Computed properties of ScBi4SbTe9 (Cm)

The starting structure is that of Bi2Te3 (R-3m), with 1/6 of the Bi replaced by Sc and 1/6 of the Bi replaced by Sb in one ordered arrangement.

Method
The geometry is from r2SCAN+D3(BJ) (our DFT code, 500 eV cutoff) under symmetry constraints. Single-point runs followed with the hybrid HSE06+D3(BJ) (our DFT code). Values from rVV10 (our DFT code) follow a separate relaxation.

Computing times, on virtual CPUs of a shared AMD EPYC server
Method | k-points | One run
r2SCAN+D3(BJ) (our DFT code) | 6×6×6 | 2.4 min on 8 CPUs
r2SCAN+D3(BJ) (VASP) | 6×6×6 | not given
rVV10 (our DFT code) | 6×6×6 | 2.7 min on 4 CPUs
MS-B86bl (VASP) | 6×6×6 | not given
r2SCAN+rVV10 (our DFT code) | 6×6×6 | 1.8 min on 4 CPUs
HSE06+D3(BJ) (our DFT code) | 3×3×3 | 84 s on 4 CPUs
One run is the wall time to compute the 15-atom cell from scratch, at fixed geometry with those k-points, plus any analysis of its bands, orbitals and charges, which differs between methods.

Spin-orbit coupling is left out of the properties listed below, though the crystal holds Bi, Sb and Te.

Structure
The crystal is monoclinic (Cm). Its primitive cell in POSCAR format:
ScBi4SbTe9
1.0
0 -4.3167 0
-10.5174 2.1584 -0.0074
-1.321 -2.1584 -11.2002
Sc Sb Te Bi
1 1 9 4
Direct
0.3443 0.8219 0.1332
0.662 0.1913 0.8672
0.7095 0.664 0.2449
0.9901 0.989 0.0087
0.6471 0.3575 0.0633
0.0183 0.6344 0.5978
0.3338 0.9933 0.3258
0.9791 0.3607 0.4025
0.3539 0.6521 0.9443
0.6664 0.9999 0.6671
0.3017 0.3492 0.7458
0.9987 0.1963 0.1988
0.3293 0.1917 0.533
0.6666 0.7974 0.4642
0.9991 0.8014 0.8031

Properties
Band gap (eV): r2SCAN+D3(BJ) gives 1.01, HSE06+D3(BJ) gives 1.17, rVV10 gives 0.64
Formation energy (eV/atom): r2SCAN+D3(BJ) gives −0.433, rVV10 gives −0.356
Volume per atom (Å³): r2SCAN+D3(BJ) gives 33.90, rVV10 gives 35.05
Harmonic-mean electron mass (m_e): r2SCAN+D3(BJ) gives 0.262, rVV10 gives 0.205

In r2SCAN+D3(BJ) the gap is indirect; the valence edge is mainly Te p.

Stability
At 0 K, the machine-learned potential SevenNet-l3i5+D3(BJ) finds no imaginary vibration in a supercell of 60 atoms.